Relaxed structures: Pd4Al

Films of Pd4Al with (001) faces were cut to different thicknesses. Each has the bulk's composition, and bare surfaces. The in-plane lattice was held at the bulk's, and all atoms relaxed.

Pd4Al (P213), relaxed in r2SCAN:
{"group": "P2_13", "cell": {"a": 6.65}, "sites": [["Al", "4a", 0.1899, 0.8101, 0.3101], ["Pd", "4a", 0.0626, 0.0626, 0.0626], ["Pd", "12b", 0.0433, 0.8709, 0.6986]]}

Pd4Al (P213), relaxed in PBEsol:
{"group": "P2_13", "cell": {"a": 6.609}, "sites": [["Al", "4a", 0.1901, 0.8099, 0.3099], ["Pd", "4a", 0.0626, 0.0626, 0.0626], ["Pd", "12b", 0.0438, 0.8717, 0.6994]]}

The (001) surface of Pd4Al (P213), 6.6 Å film, relaxed in r2SCAN:
20
Lattice="6.6499 0 0 0 6.6499 0 0 0 18.9404" pbc="T T F"
Pd 0.181 4.341 6.593
Al 4.478 5.434 6.96
Pd 2.857 3.624 7.091
Pd 2.112 6.351 7.265
Pd 4.337 1.283 7.547
Pd 0.716 2.024 7.953
Pd 6.297 6.257 8.378
Pd 5.237 3.628 8.652
Al 1.399 4.517 8.932
Pd 3.707 5.765 9.362
Pd 2.943 2.44 9.578
Al 5.251 1.192 10.008
Pd 1.413 0.303 10.288
Pd 0.353 2.932 10.563
Pd 5.934 5.349 10.987
Pd 2.313 4.608 11.394
Pd 4.538 3.026 11.676
Pd 3.793 0.299 11.85
Al 2.172 2.109 11.981
Pd 6.469 1.016 12.348

The (001) surface of Pd4Al (P213), 6.6 Å film, relaxed in PBEsol:
20
Lattice="6.609 0 0 0 6.609 0 0 0 18.9404" pbc="T T F"
Pd 0.199 4.294 6.624
Al 4.447 5.4 6.936
Pd 2.832 3.598 7.126
Pd 2.089 6.321 7.288
Pd 4.293 1.287 7.555
Pd 0.71 2.006 7.983
Pd 6.248 6.22 8.358
Pd 5.205 3.605 8.666
Al 1.379 4.499 8.96
Pd 3.687 5.728 9.355
Pd 2.922 2.424 9.586
Al 5.23 1.195 9.981
Pd 1.404 0.301 10.274
Pd 0.361 2.915 10.582
Pd 5.899 5.31 10.957
Pd 2.316 4.592 11.385
Pd 4.52 3.016 11.652
Pd 3.777 0.293 11.814
Al 2.162 2.095 12.004
Pd 6.41 0.989 12.317

The (001) surface of Pd4Al (P213), 9.9 Å film, relaxed in r2SCAN:
30
Lattice="6.6499 0 0 0 6.6499 0 0 0 22.2449" pbc="T T F"
Pd 0.143 4.24 6.609
Al 4.492 5.418 6.918
Pd 2.104 6.318 7.101
Pd 2.877 3.583 7.151
Pd 4.4 1.297 7.474
Pd 0.713 1.987 8.023
Pd 6.345 6.211 8.335
Pd 5.196 3.654 8.742
Al 1.438 4.513 8.918
Pd 3.64 5.94 9.224
Pd 2.98 2.291 9.648
Al 5.376 1.251 9.905
Pd 1.281 0.29 10.452
Pd 0.437 2.926 10.58
Pd 5.793 5.368 10.956
Pd 2.468 4.607 11.289
Pd 3.761 0.399 11.665
Pd 4.606 3.035 11.793
Al 2.051 2.074 12.34
Pd 6.305 1.034 12.597
Pd 0.315 4.035 13.021
Al 4.763 5.462 13.327
Pd 1.871 6.321 13.503
Pd 3.02 3.764 13.91
Pd 4.038 1.338 14.222
Pd 1.075 2.028 14.771
Pd 5.429 3.657 15.144
Pd 6.202 6.392 15.094
Al 1.167 4.557 15.327
Pd 3.468 5.735 15.636

The (001) surface of Pd4Al (P213), 9.9 Å film, relaxed in PBEsol:
30
Lattice="6.609 0 0 0 6.609 0 0 0 22.2449" pbc="T T F"
Pd 0.18 4.224 6.645
Al 4.461 5.4 6.898
Pd 2.849 3.587 7.209
Pd 2.077 6.309 7.15
Pd 4.327 1.311 7.513
Pd 0.732 1.986 8.054
Pd 6.283 6.203 8.318
Pd 5.184 3.633 8.738
Al 1.397 4.519 8.968
Pd 3.625 5.874 9.232
Pd 2.97 2.318 9.681
Al 5.344 1.252 9.905
Pd 1.29 0.289 10.416
Pd 0.435 2.906 10.604
Pd 5.773 5.326 10.921
Pd 2.468 4.588 11.324
Pd 3.739 0.399 11.641
Pd 4.595 3.016 11.829
Al 2.039 2.053 12.34
Pd 6.274 0.986 12.564
Pd 0.32 4.039 13.013
Al 4.701 5.394 13.277
Pd 1.879 6.28 13.507
Pd 2.978 3.711 13.927
Pd 4.037 1.318 14.191
Pd 1.022 1.993 14.731
Pd 6.153 6.326 15.036
Pd 5.381 3.605 15.095
Al 1.156 4.514 15.347
Pd 3.485 5.689 15.6

The (001) surface of Pd4Al (P213), 13.2 Å film, relaxed in r2SCAN:
40
Lattice="6.6499 0 0 0 6.6499 0 0 0 25.5494" pbc="T T F"
Pd 0.185 4.263 6.553
Al 4.477 5.414 6.86
Pd 2.069 6.279 7.113
Pd 2.884 3.614 7.167
Pd 4.167 1.257 7.615
Pd 0.844 2.013 8.046
Pd 6.278 6.278 8.223
Pd 5.307 3.582 8.647
Al 1.325 4.534 8.94
Pd 3.635 5.664 9.219
Pd 3.008 2.546 9.762
Al 5.394 1.269 9.862
Pd 1.364 0.32 10.224
Pd 0.42 2.93 10.673
Pd 5.851 5.359 10.849
Pd 3.75 0.441 11.527
Pd 2.39 4.685 11.454
Pd 4.625 3.087 11.912
Pd 6.399 0.873 12.408
Al 2.069 2.092 12.368
Pd 0.251 4.198 13.142
Al 4.581 5.417 13.181
Pd 2.025 6.412 13.638
Pd 2.9 3.766 14.022
Pd 4.26 1.36 14.096
Pd 0.799 2.034 14.701
Pd 6.23 6.255 14.877
Pd 5.286 3.645 15.326
Al 1.256 4.594 15.687
Pd 3.642 5.87 15.787
Pd 3.015 2.339 16.331
Al 5.325 1.209 16.609
Pd 1.343 0.257 16.902
Pd 0.372 2.953 17.327
Pd 5.806 5.338 17.503
Pd 2.483 4.582 17.934
Pd 3.766 0.289 18.382
Pd 4.581 2.954 18.437
Al 2.173 2.089 18.689
Pd 6.465 0.938 18.997

The (001) surface of Pd4Al (P213), 13.2 Å film, relaxed in PBEsol:
40
Lattice="6.609 0 0 0 6.609 0 0 0 25.5494" pbc="T T F"
Pd 0.212 4.233 6.603
Al 4.448 5.385 6.863
Pd 2.862 3.597 7.215
Pd 2.046 6.244 7.171
Pd 4.104 1.254 7.662
Pd 0.854 1.997 8.073
Pd 6.225 6.252 8.232
Pd 5.276 3.554 8.659
Al 1.3 4.516 8.984
Pd 3.624 5.614 9.249
Pd 2.988 2.552 9.788
Al 5.357 1.258 9.878
Pd 1.369 0.323 10.222
Pd 0.415 2.9 10.689
Pd 5.838 5.317 10.846
Pd 3.729 0.434 11.533
Pd 2.367 4.666 11.472
Pd 4.602 3.069 11.912
Pd 6.362 0.853 12.41
Al 2.058 2.073 12.375
Pd 0.247 4.157 13.139
Al 4.551 5.378 13.174
Pd 2.007 6.374 13.638
Pd 2.88 3.738 14.016
Pd 4.242 1.362 14.077
Pd 0.771 2.012 14.704
Pd 6.194 6.204 14.86
Pd 5.24 3.627 15.327
Al 1.252 4.562 15.672
Pd 3.621 5.856 15.762
Pd 2.985 2.309 16.3
Al 5.309 1.212 16.565
Pd 1.333 0.249 16.891
Pd 0.384 2.948 17.317
Pd 5.755 5.301 17.476
Pd 2.505 4.558 17.888
Pd 3.747 0.293 18.335
Pd 4.563 2.939 18.379
Al 2.161 2.08 18.687
Pd 6.397 0.929 18.947
